Crystal record: TaFe4Pd (F-43m)

TaFe4Pd was built from NbFe4Pd (F-43m) by replacing Nb by Ta.

Method
Structure relaxed by r2SCAN in our DFT code. Relaxed separately: the hybrid HSE06 (our DFT code), PBEsol (our DFT code) and the machine-learned potential MACE-MPA-0.

Computing times, on virtual CPUs of a shared AMD EPYC server
Method | k-points | One run
r2SCAN (our DFT code) | 10×10×10 | 85 s on 1 CPU
PBEsol (our DFT code) | 10×10×10 | 76 s on 1 CPU
r2SCAN+rVV10 (our DFT code) | 10×10×10 | 46 s on 1 CPU
OFR2 (VASP) | 10×10×10 | not given
HSE06 (our DFT code) | 8×8×8 | 50 s on 12 CPUs
HISS (our DFT code) | 8×8×8 | 68 s on 12 CPUs
MACE-MPA-0 | n/a | under 1 s on 1 CPU
PBEsol+DMFT (w2dynamics) | 16×16×16 | not given
One run is the wall time to compute the 6-atom cell from scratch, at fixed geometry with those k-points, plus any analysis of its bands, orbitals and charges, which differs between methods. DMFT's k-points and times are for primitive cells, which can have fewer atoms, and one run covers its bands and all the iterations of its loop.

r2SCAN tends to overstate a metal's moments. HSE06 tends to make a metal's bands too wide and its moments too large, so a GGA is often nearer to measurement. The density of states is a broadened average over interpolated bands, and can be 20% or more from the value at the Fermi level itself. The spins were started parallel, and another order may lie lower.

Properties
Formation energy (eV/atom): r2SCAN gives −0.080, HSE06 gives −0.059, PBEsol gives −0.188, MACE-MPA-0 gives −0.162
Spin moment per atom (μB): r2SCAN gives 1.52, HSE06 gives 1.70, PBEsol gives 1.06
Volume per atom (Å³): r2SCAN gives 13.09, HSE06 gives 13.66, PBEsol gives 12.23, MACE-MPA-0 gives 13.12
Bulk modulus (GPa): HSE06 gives 161, PBEsol gives 230, MACE-MPA-0 gives 207
Density of states at E_F (states/eV per atom): r2SCAN gives 0.51, HSE06 gives 0.58, PBEsol gives 1.03
Shear modulus (GPa): PBEsol gives 120, MACE-MPA-0 gives 98
Debye temperature from elasticity (K): PBEsol gives 463, MACE-MPA-0 gives 425
Highest phonon at Γ (cm⁻¹): r2SCAN gives 430, HSE06 gives 379, PBEsol gives 375, MACE-MPA-0 gives 250

It has no band gap in r2SCAN. It has none in HSE06 or HISS either. Dynamical mean-field theory (PBEsol+DMFT in w2dynamics; U = 6.6 eV and J = 0.82 eV on Fe d; U = 5.1 eV and J = 0.7 eV on Pd d) describes the paramagnet at 600 K. Such results depend on U and J. The paramagnet is a metal whose quasiparticles are damped, so its mass enhancement is rough. It has a mass enhancement of 3.2 and unscreened d moments of up to 1.4 μB.

Stability
At 0 K, r2SCAN finds no imaginary vibration at the zone centre.

Structure
The crystal is cubic, F-43m (No. 216), with a = 6.798 Å. Its sites are Fe 16e (0.126, 0.126, 0.626); Ta 4a (0, 0, 0); Pd 4c (1/4, 1/4, 1/4).